Relaxed structures: Sn4Ge7Si

Shear strain was applied to Sn4Ge7Si between [0001] and [11-20]. The strain is the decrease of the right angle between them, in hundredths of a radian. Indices refer to the conventional cell of the ordered crystal (P3m1). Only the atoms relaxed in the strained cells.

Sn4Ge7Si (P3m1), +0.75% shear strain between [0001] and [11-20], relaxed in r2SCAN (VASP):
12
Lattice="0.0079 2.1005 -3.6381 0.0079 2.1005 3.6381 20.8349 0.0781 0" pbc="T T T"
Ge 0.488 2.105 -1.213
Ge 2.977 2.108 -1.213
Si 7.311 2.124 -1.213
Ge 9.722 2.135 -1.213
Ge 14.48 2.154 -1.213
Sn 17.127 2.172 -1.213
Ge 3.741 2.108 1.213
Sn 6.407 2.125 1.213
Sn 10.689 2.133 1.213
Sn 13.525 2.156 1.213
Ge 18.081 2.171 1.213
Ge 20.557 2.183 1.213

Sn4Ge7Si (P3m1), +0.75% shear strain between [0001] and [11-20], relaxed in PBEsol (GPAW):
12
Lattice="0.0079 2.0965 -3.6312 0.0079 2.0965 3.6312 20.7707 0.0779 0" pbc="T T T"
Ge 0.485 2.099 -1.21
Ge 2.973 2.107 -1.21
Si 7.284 2.12 -1.21
Ge 9.699 2.132 -1.21
Ge 14.431 2.15 -1.21
Sn 17.07 2.166 -1.21
Ge 3.732 2.106 1.21
Sn 6.387 2.121 1.21
Sn 10.66 2.13 1.21
Sn 13.479 2.151 1.21
Ge 18.02 2.165 1.21
Ge 20.498 2.177 1.21

Sn4Ge7Si (P3m1), +1.5% shear strain between [0001] and [11-20], relaxed in r2SCAN (VASP):
12
Lattice="0.0158 2.1005 -3.6381 0.0158 2.1005 3.6381 20.8349 0.1561 0" pbc="T T T"
Ge 0.496 2.11 -1.212
Ge 2.984 2.116 -1.213
Si 7.319 2.147 -1.213
Ge 9.73 2.168 -1.213
Ge 14.488 2.208 -1.213
Sn 17.135 2.243 -1.213
Ge 3.749 2.116 1.213
Sn 6.414 2.149 1.212
Sn 10.697 2.166 1.213
Sn 13.533 2.211 1.213
Ge 18.089 2.241 1.212
Ge 20.565 2.267 1.214

Sn4Ge7Si (P3m1), +1.5% shear strain between [0001] and [11-20], relaxed in PBEsol (GPAW):
12
Lattice="0.0157 2.0965 -3.6312 0.0157 2.0965 3.6312 20.7707 0.1558 0" pbc="T T T"
Ge 0.493 2.102 -1.21
Ge 2.981 2.117 -1.21
Si 7.292 2.144 -1.21
Ge 9.707 2.167 -1.21
Ge 14.439 2.203 -1.21
Sn 17.078 2.236 -1.21
Ge 3.739 2.116 1.21
Sn 6.395 2.146 1.21
Sn 10.668 2.164 1.21
Sn 13.487 2.207 1.211
Ge 18.028 2.233 1.21
Ge 20.506 2.258 1.21

Sn4Ge7Si (P3m1), +2.25% shear strain between [0001] and [11-20], relaxed in r2SCAN (VASP):
12
Lattice="0.0237 2.1005 -3.6381 0.0237 2.1005 3.6381 20.8349 0.2342 0" pbc="T T T"
Ge 0.504 2.115 -1.211
Ge 2.992 2.127 -1.212
Si 7.327 2.171 -1.213
Ge 9.738 2.202 -1.213
Ge 14.496 2.261 -1.213
Sn 17.143 2.314 -1.213
Ge 3.757 2.125 1.213
Sn 6.422 2.174 1.212
Sn 10.705 2.199 1.212
Sn 13.541 2.265 1.213
Ge 18.097 2.31 1.212
Ge 20.573 2.349 1.214

Sn4Ge7Si (P3m1), +2.25% shear strain between [0001] and [11-20], relaxed in PBEsol (GPAW):
12
Lattice="0.0236 2.0965 -3.6312 0.0236 2.0965 3.6312 20.7707 0.2337 0" pbc="T T T"
Ge 0.5 2.105 -1.21
Ge 2.989 2.127 -1.21
Si 7.3 2.167 -1.21
Ge 9.715 2.202 -1.21
Ge 14.447 2.257 -1.21
Sn 17.086 2.305 -1.21
Ge 3.747 2.126 1.21
Sn 6.403 2.171 1.21
Sn 10.676 2.198 1.21
Sn 13.495 2.262 1.211
Ge 18.036 2.301 1.21
Ge 20.514 2.339 1.21
